Relaxed structures: CsCdInP2

In CsCdInP2, one P atom in 12 (3-fold site) was replaced by Si, S or Se. All runs used one cell of 30 atoms, in which the atoms and the lattice relaxed.

CsCdInP2 (C2/m), relaxed in r2SCAN+D4+SOC:
{"group": "C2/m", "cell": {"a": 13.957, "b": 4.332, "c": 10.231, "beta": 98.98}, "sites": [["Cd", "4i", 0.1801, 0, 0.5685], ["Cs", "4i", 0.1565, 0, 0.1575], ["In", "4i", 0.0478, 0.5, 0.6806], ["P", "4i", 0.1179, 0, 0.7992], ["P", "4i", 0.1269, 0.5, 0.4385]]}

Si substituting for P (3-fold site) in CsCdInP2 (C2/m), 1 in 12, relaxed in r2SCAN:
30
Lattice="6.9955 6.5275 0.019 -6.9955 6.5275 -0.019 -1.5951 0 10.2485" pbc="T T T"
Cs 1.955 4.337 1.59
Cs 1.955 8.718 1.59
Cs -5.058 6.528 1.714
P -1.949 4.347 2.072
P 5.012 6.528 2.116
P -1.949 8.708 2.072
In -1.175 2.175 3.299
In -1.17 6.528 3.253
In -1.175 10.88 3.299
Cd -3.217 4.363 4.395
Cd 3.771 6.528 4.45
Cd -3.217 8.692 4.395
P 1.097 2.162 4.466
P 1.057 6.528 4.509
P 1.097 10.893 4.466
P -2.658 2.189 5.716
P -2.695 6.528 5.724
P -2.658 10.867 5.716
Cd 1.598 4.32 5.803
Cd 1.598 8.735 5.803
Cd -5.454 6.528 5.874
In -0.424 6.528 6.917
In -0.421 2.149 7.021
In -0.421 10.906 7.021
P 0.368 4.382 8.129
P 0.368 8.673 8.129
Si -6.594 6.528 8.314
Cs -3.491 4.322 8.622
Cs 3.415 6.528 8.633
Cs -3.491 8.733 8.622

Si substituting for P (3-fold site) in CsCdInP2 (C2/m), 1 in 12, relaxed in PBEsol:
30
Lattice="6.9006 6.4655 0.0324 -6.9006 6.4655 -0.0324 -1.5532 0 10.0858" pbc="T T T"
Cs 1.934 4.3 1.605
Cs 1.934 8.631 1.605
Cs -4.989 6.465 1.71
P -1.933 4.305 1.977
P 4.933 6.465 2.035
P -1.933 8.626 1.977
In -1.159 2.154 3.213
In -1.156 6.465 3.174
In -1.159 10.777 3.213
Cd -3.156 4.315 4.3
Cd -3.156 8.616 4.3
P 1.094 2.139 4.398
P 1.061 6.465 4.433
Cd 3.738 6.465 4.372
P 1.094 10.792 4.398
P -2.622 2.167 5.634
P -2.651 6.465 5.627
P -2.622 10.764 5.634
Cd 1.578 4.279 5.736
Cd 1.578 8.652 5.736
Cd -5.365 6.465 5.79
In -0.399 6.465 6.838
In -0.397 2.124 6.94
In -0.397 10.807 6.94
P 0.39 4.339 8.061
P 0.39 8.592 8.061
Si -6.459 6.465 8.229
Cs -3.431 4.286 8.442
Cs -3.431 8.645 8.442
Cs 3.391 6.465 8.469

Si substituting for P (3-fold site) in CsCdInP2 (C2/m), 1 in 12, relaxed in r2SCAN+D4+SOC:
30
Lattice="6.956 6.4976 0.0207 -6.956 6.4976 -0.0207 -1.5834 0 10.2" pbc="T T T"
Cs 1.943 4.317 1.576
Cs 1.943 8.678 1.576
Cs -5.034 6.498 1.702
P -1.941 4.327 2.043
P -1.941 8.668 2.043
P 4.982 6.498 2.088
In -1.163 6.498 3.224
In -1.168 2.165 3.272
In -1.168 10.83 3.272
P 1.091 2.152 4.443
Cd -3.195 4.344 4.368
Cd 3.753 6.498 4.424
Cd -3.195 8.652 4.368
P 1.091 10.843 4.443
P 1.053 6.498 4.483
P -2.642 2.179 5.694
P -2.681 6.498 5.703
P -2.642 10.816 5.694
Cd 1.591 4.3 5.782
Cd -5.427 6.498 5.849
Cd 1.591 8.695 5.782
In -0.42 6.498 6.895
In -0.417 2.14 7.001
In -0.417 10.856 7.001
P 0.372 4.363 8.109
P 0.372 8.632 8.109
Si -6.55 6.498 8.289
Cs -3.469 4.301 8.585
Cs 3.404 6.498 8.598
Cs -3.469 8.694 8.585

Si substituting for P (3-fold site) in CsCdInP2 (C2/m), 1 in 12, relaxed in HSE06:
30
Lattice="7.0148 6.5234 0.0162 -7.0148 6.5234 -0.0162 -1.6034 0 10.2439" pbc="T T T"
Cs 1.963 4.334 1.581
Cs 1.963 8.713 1.581
Cs -5.073 6.523 1.704
P -1.944 4.344 2.082
P 5.031 6.523 2.126
P -1.944 8.703 2.082
In -1.176 2.173 3.306
In -1.171 6.523 3.264
In -1.176 10.874 3.306
Cd -3.234 4.36 4.389
Cd 3.778 6.523 4.449
Cd -3.234 8.687 4.389
P 1.097 2.159 4.462
P 1.06 6.523 4.506
P 1.097 10.888 4.462
P -2.667 2.19 5.717
P -2.7 6.523 5.719
P -2.667 10.857 5.717
Cd 1.607 4.317 5.801
Cd 1.607 8.73 5.801
Cd -5.464 6.523 5.868
In -0.431 6.523 6.9
In -0.432 2.154 7.007
In -0.432 10.893 7.007
P 0.36 4.381 8.116
P 0.36 8.666 8.116
Si -6.62 6.523 8.307
Cs -3.513 4.327 8.627
Cs 3.419 6.523 8.64
Cs -3.513 8.72 8.627

S substituting for P (3-fold site) in CsCdInP2 (C2/m), 1 in 12, relaxed in r2SCAN:
30
Lattice="6.9859 6.6904 -0.0044 -6.9859 6.6904 0.0044 -1.6267 0 10.0467" pbc="T T T"
Cs -5.039 6.69 1.537
Cs 1.938 4.474 1.631
Cs 1.938 8.907 1.631
P 5.061 6.69 2.022
P -1.969 4.472 2.052
P -1.969 8.908 2.052
In -1.195 2.236 3.172
In -1.193 6.69 3.202
In -1.195 11.144 3.172
Cd 3.824 6.69 4.34
Cd -3.171 4.461 4.389
P 1.069 6.69 4.433
Cd -3.171 8.92 4.389
P 1.047 2.264 4.46
P 1.047 11.117 4.46
Cd -5.434 6.69 5.548
P -2.698 2.217 5.639
P -2.698 11.163 5.639
Cd 1.615 4.511 5.734
P -2.73 6.69 5.673
Cd 1.615 8.87 5.734
In -0.428 2.365 6.785
In -0.428 11.016 6.785
In -0.45 6.69 6.865
S -6.75 6.69 7.889
P 0.332 4.484 8.048
P 0.332 8.896 8.048
Cs -3.585 4.46 8.457
Cs 3.469 6.69 8.458
Cs -3.585 8.921 8.457

S substituting for P (3-fold site) in CsCdInP2 (C2/m), 1 in 12, relaxed in PBEsol:
30
Lattice="6.8901 6.6309 0.0061 -6.8901 6.6309 -0.0061 -1.5893 0 9.8918" pbc="T T T"
Cs 1.922 4.431 1.644
Cs -4.958 6.631 1.551
Cs 1.922 8.831 1.644
P 4.989 6.631 1.946
P -1.944 4.432 1.965
P -1.944 8.83 1.965
In -1.173 2.216 3.097
In -1.172 6.631 3.123
In -1.173 11.046 3.097
Cd -3.11 4.424 4.299
Cd 3.792 6.631 4.262
Cd -3.11 8.838 4.299
P 1.057 2.242 4.386
P 1.075 6.631 4.357
P 1.057 11.019 4.386
Cd -5.368 6.631 5.49
P -2.665 2.198 5.551
P -2.696 6.631 5.589
P -2.665 11.064 5.551
Cd 1.581 4.47 5.662
Cd 1.581 8.792 5.662
In -0.412 2.341 6.712
In -0.412 10.921 6.712
In -0.434 6.631 6.788
S -6.65 6.631 7.813
P 0.347 4.445 7.979
P 0.347 8.817 7.979
Cs -3.522 4.413 8.287
Cs 3.421 6.631 8.297
Cs -3.522 8.849 8.287

S substituting for P (3-fold site) in CsCdInP2 (C2/m), 1 in 12, relaxed in r2SCAN+D4+SOC:
30
Lattice="6.9457 6.6617 -0.0024 -6.9457 6.6617 0.0024 -1.6144 0 9.9985" pbc="T T T"
Cs -5.013 6.662 1.52
Cs 1.925 4.454 1.621
Cs 1.925 8.87 1.621
P -1.959 4.453 2.025
P 5.03 6.662 1.998
P -1.959 8.87 2.025
In -1.186 2.227 3.146
In -1.186 11.097 3.146
In -1.184 6.662 3.173
Cd 3.804 6.662 4.316
P 1.044 2.254 4.435
Cd -3.15 4.443 4.363
P 1.065 6.662 4.408
Cd -3.15 8.881 4.363
P 1.044 11.069 4.435
Cd -5.405 6.662 5.526
P -2.68 2.208 5.614
P -2.68 11.116 5.614
Cd 1.604 4.492 5.711
P -2.714 6.662 5.651
Cd 1.604 8.832 5.711
In -0.423 2.354 6.765
In -0.447 6.662 6.844
In -0.423 10.969 6.765
S -6.709 6.662 7.868
P 0.335 4.466 8.027
P 0.335 8.858 8.027
Cs -3.558 4.441 8.419
Cs 3.455 6.662 8.421
Cs -3.558 8.882 8.419

S substituting for P (3-fold site) in CsCdInP2 (C2/m), 1 in 12, relaxed in HSE06:
30
Lattice="7.0033 6.6871 0.0045 -7.0033 6.6871 -0.0045 -1.6179 0 10.0449" pbc="T T T"
Cs -5.051 6.687 1.526
Cs 1.941 4.47 1.613
Cs 1.941 8.904 1.613
P 5.081 6.687 2.039
P -1.966 4.469 2.06
P -1.966 8.905 2.06
In -1.192 2.234 3.189
In -1.191 6.687 3.214
In -1.192 11.14 3.189
Cd 3.825 6.687 4.345
Cd -3.19 4.458 4.385
P 1.072 6.687 4.423
Cd -3.19 8.916 4.385
P 1.05 2.258 4.457
P 1.05 11.116 4.457
P -2.689 2.216 5.632
Cd -5.44 6.687 5.554
P -2.689 11.158 5.632
Cd 1.626 4.506 5.723
P -2.723 6.687 5.668
Cd 1.626 8.868 5.723
In -0.419 2.36 6.794
In -0.419 11.014 6.794
In -0.439 6.687 6.861
S -6.762 6.687 7.873
P 0.343 4.487 8.032
P 0.343 8.887 8.032
Cs -3.56 4.444 8.463
Cs 3.477 6.687 8.47
Cs -3.56 8.93 8.463

Se substituting for P (3-fold site) in CsCdInP2 (C2/m), 1 in 12, relaxed in r2SCAN:
30
Lattice="6.9941 6.7134 -0.003 -6.9941 6.7134 0.003 -1.6264 0 10.0821" pbc="T T T"
Cs 1.943 4.483 1.629
Cs -5.039 6.713 1.634
Cs 1.943 8.944 1.629
P 5.073 6.713 2.036
P -1.968 4.486 2.067
P -1.968 8.941 2.067
In -1.195 2.245 3.18
In -1.192 6.713 3.211
In -1.195 11.182 3.18
Cd -3.174 4.472 4.403
P 1.078 6.713 4.435
Cd 3.838 6.713 4.351
Cd -3.174 8.954 4.403
P 1.044 2.275 4.482
P 1.044 11.152 4.482
P -2.703 2.226 5.647
Cd -5.444 6.713 5.556
P -2.703 11.201 5.647
Cd 1.626 4.536 5.743
P -2.735 6.713 5.673
Cd 1.626 8.891 5.743
In -0.438 2.426 6.789
In -0.438 11.001 6.789
In -0.454 6.713 6.86
Se -6.751 6.713 8.02
P 0.332 4.527 8.057
P 0.332 8.9 8.057
Cs -3.575 4.465 8.487
Cs 3.447 6.713 8.488
Cs -3.575 8.961 8.487

Se substituting for P (3-fold site) in CsCdInP2 (C2/m), 1 in 12, relaxed in PBEsol:
30
Lattice="6.8983 6.6522 0.0074 -6.8983 6.6522 -0.0074 -1.5892 0 9.9267" pbc="T T T"
Cs 1.927 4.439 1.643
Cs -4.958 6.652 1.646
Cs 1.927 8.865 1.643
P -1.944 4.445 1.98
P 5.003 6.652 1.957
P -1.944 8.859 1.98
In -1.173 2.224 3.104
In -1.171 6.652 3.134
In -1.173 11.08 3.104
Cd -3.113 4.433 4.313
Cd 3.806 6.652 4.271
Cd -3.113 8.872 4.313
P 1.053 2.254 4.407
P 1.085 6.652 4.359
P 1.053 11.051 4.407
Cd -5.378 6.652 5.496
P -2.67 2.204 5.559
P -2.701 6.652 5.589
P -2.67 11.1 5.559
Cd 1.591 4.494 5.673
Cd 1.591 8.811 5.673
In -0.422 2.399 6.714
In -0.422 10.905 6.714
In -0.438 6.652 6.785
Se -6.648 6.652 7.942
P 0.346 4.485 7.99
P 0.346 8.82 7.99
Cs -3.515 4.42 8.316
Cs 3.403 6.652 8.326
Cs -3.515 8.884 8.316

Se substituting for P (3-fold site) in CsCdInP2 (C2/m), 1 in 12, relaxed in r2SCAN+D4+SOC:
30
Lattice="6.9542 6.6844 -0.0012 -6.9542 6.6844 0.0012 -1.6145 0 10.0331" pbc="T T T"
Cs 1.93 4.463 1.618
Cs -5.011 6.684 1.622
Cs 1.93 8.906 1.618
P -1.959 4.467 2.04
P 5.044 6.684 2.01
P -1.959 8.902 2.04
In -1.187 2.235 3.152
In -1.183 6.684 3.183
In -1.187 11.134 3.152
Cd 3.818 6.684 4.324
Cd -3.153 4.453 4.377
P 1.075 6.684 4.408
Cd -3.153 8.916 4.377
P 1.041 2.266 4.456
P 1.041 11.103 4.456
Cd -5.416 6.684 5.533
P -2.687 2.215 5.622
P -2.687 11.154 5.622
Cd 1.614 4.517 5.72
P -2.719 6.684 5.65
Cd 1.614 8.852 5.72
In -0.433 2.415 6.767
In -0.452 6.684 6.841
In -0.433 10.954 6.767
P 0.333 4.507 8.036
Se -6.708 6.684 7.996
P 0.333 8.862 8.036
Cs -3.549 4.445 8.449
Cs 3.433 6.684 8.45
Cs -3.549 8.924 8.449

Se substituting for P (3-fold site) in CsCdInP2 (C2/m), 1 in 12, relaxed in HSE06:
30
Lattice="7.0099 6.7112 0.0051 -7.0099 6.7112 -0.0051 -1.6185 0 10.0827" pbc="T T T"
Cs 1.944 4.481 1.614
Cs -5.051 6.711 1.623
Cs 1.944 8.941 1.614
P -1.965 4.484 2.075
P 5.092 6.711 2.052
P -1.965 8.938 2.075
In -1.193 2.244 3.194
In -1.191 6.711 3.222
In -1.193 11.179 3.194
Cd -3.191 4.469 4.4
P 1.08 6.711 4.428
Cd 3.841 6.711 4.357
Cd -3.191 8.953 4.4
P 1.045 2.27 4.482
P 1.045 11.152 4.482
P -2.695 2.225 5.643
Cd -5.449 6.711 5.561
P -2.695 11.197 5.643
Cd 1.639 4.533 5.737
P -2.728 6.711 5.668
Cd 1.639 8.889 5.737
In -0.43 2.424 6.795
In -0.43 10.999 6.795
In -0.445 6.711 6.856
P 0.34 4.531 8.044
Se -6.76 6.711 8.008
P 0.34 8.892 8.044
Cs -3.558 4.457 8.496
Cs 3.462 6.711 8.504
Cs -3.558 8.965 8.496
